Relaxed structures: Nb4CoP

In Nb4CoP, one P atom in 4 was replaced by B, As or Te. All runs used one cell of 24 atoms, in which the atoms and the lattice relaxed.

Nb4CoP (P4/mcc), relaxed in r2SCAN (VASP):
{"group": "P4/mcc", "cell": {"a": 6.115, "c": 5.001}, "sites": [["Co", "2a", 0, 0, 0.25], ["Nb", "8m", 0.158, 0.3339, 0], ["P", "2c", 0.5, 0.5, 0.25]]}

Nb4CoP (P4/mcc), relaxed in PBEsol (Quantum ESPRESSO):
{"group": "P4/mcc", "cell": {"a": 6.063, "c": 4.967}, "sites": [["Co", "2a", 0, 0, 0.25], ["Nb", "8m", 0.1589, 0.3352, 0], ["P", "2c", 0.5, 0.5, 0.25]]}

B substituting for P in Nb4CoP (P4/mcc), 1 in 4, relaxed in r2SCAN (VASP):
{"group": "I422", "cell": {"a": 8.611, "c": 9.929}, "sites": [["B", "2a", 0, 0, 0], ["Co", "4c", 0, 0.5, 0], ["Co", "4d", 0, 0.5, 0.25], ["Nb", "16k", 0.0871, 0.2533, 0.6264], ["Nb", "16k", 0.0893, 0.2492, 0.1206], ["P", "2b", 0, 0, 0.5], ["P", "4e", 0, 0, 0.2376]]}

B substituting for P in Nb4CoP (P4/mcc), 1 in 4, relaxed in PBEsol (Quantum ESPRESSO):
{"group": "I422", "cell": {"a": 8.543, "c": 9.855}, "sites": [["B", "2a", 0, 0, 0], ["Co", "4c", 0, 0.5, 0], ["Co", "4d", 0, 0.5, 0.25], ["Nb", "16k", 0.0874, 0.2522, 0.6264], ["Nb", "16k", 0.0892, 0.2483, 0.1206], ["P", "2b", 0, 0, 0.5], ["P", "4e", 0, 0, 0.2389]]}

As substituting for P in Nb4CoP (P4/mcc), 1 in 4, relaxed in r2SCAN (VASP):
{"group": "I422", "cell": {"a": 8.687, "c": 10.03}, "sites": [["As", "2a", 0, 0, 0], ["Co", "4c", 0, 0.5, 0], ["Co", "4d", 0, 0.5, 0.25], ["Nb", "16k", 0.0882, 0.2582, 0.1275], ["Nb", "16k", 0.0891, 0.2542, 0.6242], ["P", "2b", 0, 0, 0.5], ["P", "4e", 0, 0, 0.2547]]}

As substituting for P in Nb4CoP (P4/mcc), 1 in 4, relaxed in PBEsol (Quantum ESPRESSO):
{"group": "I422", "cell": {"a": 8.61, "c": 9.972}, "sites": [["As", "2a", 0, 0, 0], ["Co", "4c", 0, 0.5, 0], ["Co", "4d", 0, 0.5, 0.25], ["Nb", "16k", 0.0883, 0.2571, 0.1277], ["Nb", "16k", 0.0893, 0.253, 0.6241], ["P", "2b", 0, 0, 0.5], ["P", "4e", 0, 0, 0.2547]]}

Te substituting for P in Nb4CoP (P4/mcc), 1 in 4, relaxed in r2SCAN (VASP):
{"group": "I422", "cell": {"a": 8.736, "c": 10.136}, "sites": [["Co", "4c", 0, 0.5, 0], ["Co", "4d", 0, 0.5, 0.25], ["Nb", "16k", 0.088, 0.264, 0.1314], ["Nb", "16k", 0.0903, 0.2536, 0.6228], ["P", "2b", 0, 0, 0.5], ["P", "4e", 0, 0, 0.2638], ["Te", "2a", 0, 0, 0]]}

Te substituting for P in Nb4CoP (P4/mcc), 1 in 4, relaxed in PBEsol (Quantum ESPRESSO):
{"group": "I422", "cell": {"a": 8.665, "c": 10.076}, "sites": [["Co", "4c", 0, 0.5, 0], ["Co", "4d", 0, 0.5, 0.25], ["Nb", "16k", 0.0884, 0.2634, 0.1318], ["Nb", "16k", 0.0904, 0.2527, 0.6228], ["P", "2b", 0, 0, 0.5], ["P", "4e", 0, 0, 0.2631], ["Te", "2a", 0, 0, 0]]}
